Relaxed structures: Sc4AsS4

In Sc4AsS4, one As atom in 4 was replaced by Ga or Ge. All runs used one cell of 36 atoms, in which the atoms and the lattice relaxed.

Sc4AsS4 (I4/m), relaxed in HSEsol:
{"group": "I4/m", "cell": {"a": 8.244, "c": 5.164}, "sites": [["As", "2a", 0, 0, 0], ["S", "8h", 0.1013, 0.6918, 0.5], ["Sc", "8h", 0.1022, 0.7044, 0]]}

Sc4AsS4 (I4/m), relaxed in HSE06:
{"group": "I4/m", "cell": {"a": 8.326, "c": 5.21}, "sites": [["As", "2a", 0, 0, 0], ["S", "8h", 0.102, 0.6901, 0.5], ["Sc", "8h", 0.1022, 0.7054, 0]]}

Ga substituting for As in Sc4AsS4 (I4/m), 1 in 4, relaxed in r2SCAN:
{"group": "I4/m", "cell": {"a": 11.843, "c": 10.394}, "sites": [["As", "2b", 0, 0, 0.5], ["As", "4d", 0, 0.5, 0.25], ["Ga", "2a", 0, 0, 0], ["S", "8h", 0.101, 0.7075, 0.5], ["S", "8h", 0.1064, 0.7048, 0], ["S", "16i", 0.1025, 0.2044, 0.2484], ["Sc", "8h", 0.0967, 0.1977, 0.5], ["Sc", "8h", 0.0991, 0.2081, 0], ["Sc", "16i", 0.0966, 0.6978, 0.249]]}

Ga substituting for As in Sc4AsS4 (I4/m), 1 in 4, relaxed in PBEsol:
{"group": "I4/m", "cell": {"a": 11.669, "c": 10.254}, "sites": [["As", "2b", 0, 0, 0.5], ["As", "4d", 0, 0.5, 0.25], ["Ga", "2a", 0, 0, 0], ["S", "8h", 0.0984, 0.7044, 0.5], ["S", "8h", 0.1049, 0.7028, 0], ["S", "16i", 0.101, 0.2012, 0.2481], ["Sc", "8h", 0.0992, 0.1987, 0.5], ["Sc", "8h", 0.1014, 0.2113, 0], ["Sc", "16i", 0.0983, 0.6991, 0.2488]]}

Ga substituting for As in Sc4AsS4 (I4/m), 1 in 4, relaxed in HSEsol:
{"group": "I4/m", "cell": {"a": 11.693, "c": 10.279}, "sites": [["As", "2b", 0, 0, 0.5], ["As", "4d", 0, 0.5, 0.25], ["Ga", "2a", 0, 0, 0], ["S", "8h", 0.1002, 0.7062, 0.5], ["S", "8h", 0.1062, 0.7032, 0], ["S", "16i", 0.1022, 0.203, 0.2484], ["Sc", "8h", 0.0975, 0.1979, 0.5], ["Sc", "8h", 0.0998, 0.2085, 0], ["Sc", "16i", 0.0973, 0.6983, 0.2489]]}

Ga substituting for As in Sc4AsS4 (I4/m), 1 in 4, relaxed in HSE06:
{"group": "I4/m", "cell": {"a": 11.812, "c": 10.372}, "sites": [["As", "2b", 0, 0, 0.5], ["As", "4d", 0, 0.5, 0.25], ["Ga", "2a", 0, 0, 0], ["S", "8h", 0.1009, 0.7075, 0.5], ["S", "8h", 0.1068, 0.7043, 0], ["S", "16i", 0.1028, 0.2043, 0.2484], ["Sc", "8h", 0.0968, 0.1977, 0.5], ["Sc", "8h", 0.0993, 0.208, 0], ["Sc", "16i", 0.0968, 0.6978, 0.2489]]}

Ge substituting for As in Sc4AsS4 (I4/m), 1 in 4, relaxed in r2SCAN:
{"group": "I4/m", "cell": {"a": 11.832, "c": 10.441}, "sites": [["As", "2b", 0, 0, 0.5], ["As", "4d", 0, 0.5, 0.25], ["Ge", "2a", 0, 0, 0], ["S", "8h", 0.1028, 0.7072, 0.5], ["S", "8h", 0.1048, 0.706, 0], ["S", "16i", 0.1037, 0.2065, 0.2503], ["Sc", "8h", 0.096, 0.1981, 0.5], ["Sc", "8h", 0.0963, 0.2, 0], ["Sc", "16i", 0.0964, 0.698, 0.2502]]}

Ge substituting for As in Sc4AsS4 (I4/m), 1 in 4, relaxed in PBEsol:
{"group": "I4/m", "cell": {"a": 11.655, "c": 10.302}, "sites": [["As", "2b", 0, 0, 0.5], ["As", "4d", 0, 0.5, 0.25], ["Ge", "2a", 0, 0, 0], ["S", "8h", 0.1008, 0.7043, 0.5], ["S", "8h", 0.1038, 0.703, 0], ["S", "16i", 0.1019, 0.2028, 0.2497], ["Sc", "8h", 0.0979, 0.1993, 0.5], ["Sc", "8h", 0.099, 0.2039, 0], ["Sc", "16i", 0.0983, 0.6992, 0.25]]}

Ge substituting for As in Sc4AsS4 (I4/m), 1 in 4, relaxed in HSEsol:
{"group": "I4/m", "cell": {"a": 11.681, "c": 10.333}, "sites": [["As", "2b", 0, 0, 0.5], ["As", "4d", 0, 0.5, 0.25], ["Ge", "2a", 0, 0, 0], ["S", "8h", 0.1025, 0.7059, 0.5], ["S", "8h", 0.1045, 0.7046, 0], ["S", "16i", 0.1035, 0.2054, 0.2504], ["Sc", "8h", 0.0966, 0.1986, 0.5], ["Sc", "8h", 0.0969, 0.2006, 0], ["Sc", "16i", 0.097, 0.6986, 0.2501]]}

Ge substituting for As in Sc4AsS4 (I4/m), 1 in 4, relaxed in HSE06:
{"group": "I4/m", "cell": {"a": 11.799, "c": 10.427}, "sites": [["As", "2b", 0, 0, 0.5], ["As", "4d", 0, 0.5, 0.25], ["Ge", "2a", 0, 0, 0], ["S", "8h", 0.103, 0.7071, 0.5], ["S", "8h", 0.1049, 0.7057, 0], ["S", "16i", 0.1041, 0.2067, 0.2505], ["Sc", "8h", 0.0962, 0.1983, 0.5], ["Sc", "8h", 0.0962, 0.1995, 0], ["Sc", "16i", 0.0965, 0.6982, 0.2501]]}
